Cubic MnRuPtAl from first principles

MnRuPtAl was derived from MnRuNiAl (F-43m) by replacing Ni by Pt.

PBEsol: plane-wave DFT (our DFT code), gave the structure
HSE06: hybrid DFT (our DFT code), relaxed for itself
PET-OMat-S: machine-learned potential, relaxed for itself
r2SCAN: meta-GGA DFT (our DFT code), relaxed for itself

Computing times, on virtual CPUs of a shared AMD EPYC server
Method | k-points | One run
PBEsol (our DFT code) | 10×10×10 | 25 s on 1 CPU
r2SCAN (our DFT code) | 10×10×10 | 22 s on 1 CPU
mBEEF (VASP) | 10×10×10 | not given
r2SCAN+SOC (VASP) | 10×10×10 | not given
HSE06 (our DFT code) | 8×8×8 | 35 s on 4 CPUs
RPA@PBEsol (VASP) | n/a | not given
PET-OMat-S | n/a | under 1 s on 1 CPU
PBEsol+DMFT (w2dynamics) | 18×18×18 | not given
One run is the wall time to compute the 4-atom cell from scratch, at fixed geometry with those k-points, plus any analysis of its bands, orbitals and charges, which differs between methods. The RPA's time for a cell covers about twenty starts of its program, on the primitive cell and several k-meshes, which count as one run. DMFT's k-points and times are for primitive cells, which can have fewer atoms, and one run covers its bands and all the iterations of its loop.

The formation energy's elemental references include antiferromagnetic fcc Mn. The Fermi velocity is from interpolated bands, which at times puts it 10 to 20% too low. HSE06 tends to make a metal's bands too wide and its moments too large, so a GGA is often nearer to measurement. The density of states is a broadened average over interpolated bands, and can be 20% or more from the value at the Fermi level itself. Bulk MnRuPtAl was computed with parallel spins. At its relaxed geometry under PBEsol, the lower of two antiparallel starts ends within 15 meV per magnetic atom, so the true order is left open.

Cubic, F-43m (No. 216), with a = 6.007 Å
Al 4b (0, 0, 1/2)
Mn 4a (0, 0, 0)
Pt 4c (1/4, 1/4, 1/4)
Ru 4d (1/4, 1/4, 3/4)

Property | PBEsol | HSE06 | PET-OMat-S | r2SCAN
Formation energy (eV/atom) | −0.506 | −0.801 | −0.562 | −0.720
Spin moment per atom (μB) | 1.00 | 1.11 | n/a | 1.02
Volume per atom (Å³) | 13.55 | 14.00 | 14.00 | 13.84
Bulk modulus (GPa) | 222 | 196 | 201 | 206
Density of states at E_F (states/eV per atom) | 0.59 | 0.33 | n/a | 0.55
Shear modulus (GPa) | 102 | 108 | 98 | 105
Debye temperature from elasticity (K) | 414 | 427 | 407 | 420
Highest phonon at Γ (cm⁻¹) | 307 | 294 | 291 | 300
Mean Fermi velocity (10⁵ m/s) | 1.9 | n/a | n/a | 2.8

It has no band gap in PBEsol, and the states at the Fermi level are mainly Ru d and Mn d. It has none in HSE06 either. Dynamical mean-field theory (PBEsol+DMFT in w2dynamics; U = 6 eV and J = 0.76 eV on Mn d; U = 4.7 eV and J = 0.62 eV on Ru d) describes the paramagnet at 600 K. Such results depend on U and J. The paramagnet is a bad metal, in which d electrons of Mn scatter too strongly to form quasiparticles, so it has no mass enhancement. It has unscreened d moments of up to 3.7 μB.

At 0 K, PBEsol finds no imaginary vibration at the zone centre. The RPA's numerical error is about 5 meV per atom in a crystal with a clear gap and 15 in one without (40 in a magnetic metal), or at times three times that, so it doesn't resolve smaller differences. Its formation energies count from magnetic elements whose own energies can be 0.1 to 0.2 eV per atom off. In RPA@PBEsol (VASP), at the PBEsol geometry and so with some strain energy, this crystal's formation energy from the elements is −0.631 eV/atom.